UGeO4 (I41/amd)

UGeO4 was built from USiO4 (I41/amd) by replacing Si by Ge.

Method
Structure relaxed by PBEsol in our DFT code. Also run on that structure: r2SCAN (VASP). Relaxed separately: the machine-learned potential SevenNet-l3i5.

Computing times, on virtual CPUs of a shared Intel Xeon server
Method | k-points | One run
PBEsol (our DFT code) | 7×7×7 | 1.8 min on 4 CPUs
r2SCAN (VASP) | 7×7×7 | not given
HSE06 (our DFT code) | 7×7×7 | 7.6 min on 16 CPUs
SevenNet-l3i5 | n/a | 1.4 s on 1 CPU
One run is the wall time to compute the 12-atom cell from scratch, at fixed geometry with those k-points, plus any analysis of its bands, orbitals and charges, which differs between methods.

In compounds of U, Np and Pu the orbital moment opposes the spin and is usually the larger, so a spin moment doesn't compare with a measured moment. A false metallic state tends to favour parallel spins. Real UO2, for one, is an antiferromagnet, and NpO2 and PuO2 have no ordered moment. Spin-orbit coupling is strong in a 5f shell, and a method leaves it out unless its name or settings say otherwise. Spin-orbit coupling splits 5f bands by about 1 eV, so the gaps, masses and densities of states of a method without it are rough. PBEsol: Without a Hubbard U, the 5f levels lie too near the Fermi level, and PBEsol's volumes for magnetic 5f compounds are typically 4 to 5% below the measured ones. r2SCAN: A partly filled 5f shell can settle in one of several states, which need not be the lowest, nor the same in every cell. Bulk UGeO4 was computed with parallel spins. At its relaxed geometry under PBEsol, the lower of two antiparallel starts ends about 35 meV per magnetic atom higher, and no other order was tried.

Properties
Property | Method and value
Band gap (eV) | r2SCAN gives 0.46
Formation energy (eV/atom) | PBEsol gives −2.396, SevenNet-l3i5 gives −2.410
Spin moment per atom (μB) | PBEsol gives 0.33, r2SCAN gives 0.33
Volume per atom (Å³) | PBEsol gives 13.45, SevenNet-l3i5 gives 13.93

Stability
At 0 K, PBEsol finds no imaginary vibration at the zone centre.

Structure
Tetragonal, I41/amd (No. 141, origin choice 1), with a = 7.036 Å, c = 6.522 Å
O 16h (0.185, 0, 0.183)
Ge 4a (0, 0, 0)
U 4b (0, 0, 1/2)